Relaxed structures: Si3CGe2

In Si3CGe2, one Si atom in 18 (site 2 of 6) was replaced by B or Al. All runs used one cell of 36 atoms, in which the atoms and the lattice relaxed.

B substituting for Si (site 2 of 6) in Si3CGe2 (Cm), 1 in 18, relaxed in PBE:
36
Lattice="1.6576 -3.5652 -7.1346 7.9257 5.3479 0.012 7.9259 -5.3481 0.0124" pbc="T T T"
Si 9.673 -5.353 -6.906
Si 1.786 -3.575 -6.941
Si 9.715 -1.768 -6.941
C 10.804 0.002 -6.856
C 10.678 -7.122 -6.701
C 10.687 -3.576 -6.745
Si 7.147 -3.578 -5.976
Si 15.077 -1.774 -5.975
Si 7.182 0.005 -5.92
C 8.165 -5.356 -5.702
C 16.111 -3.563 -5.712
C 8.18 -1.776 -5.744
Si 11.639 -3.575 -5.061
Si 11.665 0.008 -5.129
Si 3.649 -1.782 -4.986
Ge 5.184 -3.544 -4.634
Ge 13.115 -1.787 -4.642
Ge 5.181 -0.019 -4.621
Si 8.645 -1.786 -3.874
Si 8.664 1.814 -3.85
Si 8.653 -5.377 -3.834
Ge 10.048 -3.571 -3.253
Ge 10.069 0.002 -3.314
Ge 2.138 -1.78 -3.048
Si 13.565 -1.787 -2.355
Si 5.561 -3.544 -2.331
Si 5.562 -0.017 -2.32
Ge 7.086 -5.315 -2.021
Ge 7.099 -1.783 -2.033
Ge 7.097 1.75 -2.034
Si 10.485 0.025 -0.893
Si 10.486 -3.59 -0.835
B 2.488 -1.782 -0.825
Ge 11.983 -1.778 -0.659
Ge 3.889 -0.193 -0.689
Ge 11.812 1.972 -0.691

Al substituting for Si (site 2 of 6) in Si3CGe2 (Cm), 1 in 18, relaxed in PBE:
36
Lattice="1.6828 -3.5891 -7.227 8.0046 5.3838 0.0025 8.0043 -5.3833 0.0023" pbc="T T T"
Si 9.77 -5.382 -7.013
Si 9.745 -1.761 -6.966
Si 9.745 1.761 -6.98
C 10.8 -7.193 -6.854
C 10.793 -3.573 -6.82
C 10.691 0 -6.733
Si 7.236 -3.581 -6.008
Si 15.239 -1.801 -6.006
Si 7.222 -0.001 -6.005
C 8.248 -5.377 -5.799
C 16.228 -3.588 -5.776
C 8.231 -1.8 -5.758
Si 3.755 -1.804 -5.173
Si 11.756 -3.583 -5.135
Si 11.717 0.004 -5.112
Ge 5.224 -3.603 -4.716
Ge 13.221 -1.778 -4.712
Ge 5.218 -0.002 -4.709
Si 8.76 -5.413 -3.938
Si 8.749 -1.789 -3.892
Si 8.752 1.818 -3.919
Ge 2.182 -1.798 -3.375
Ge 10.14 -3.602 -3.338
Ge 10.14 0.015 -3.294
Si 5.711 -3.613 -2.414
Si 13.694 -1.79 -2.412
Si 5.713 0.022 -2.409
Ge 7.208 -5.403 -2.068
Ge 7.175 -1.796 -2.064
Ge 7.2 1.817 -2.055
Si 10.569 -3.618 -0.922
Al 2.472 -1.794 -0.898
Si 10.568 0.029 -0.885
Ge 12.087 -1.797 -0.705
Ge 4.137 -0.019 -0.699
Ge 12.143 1.817 -0.696
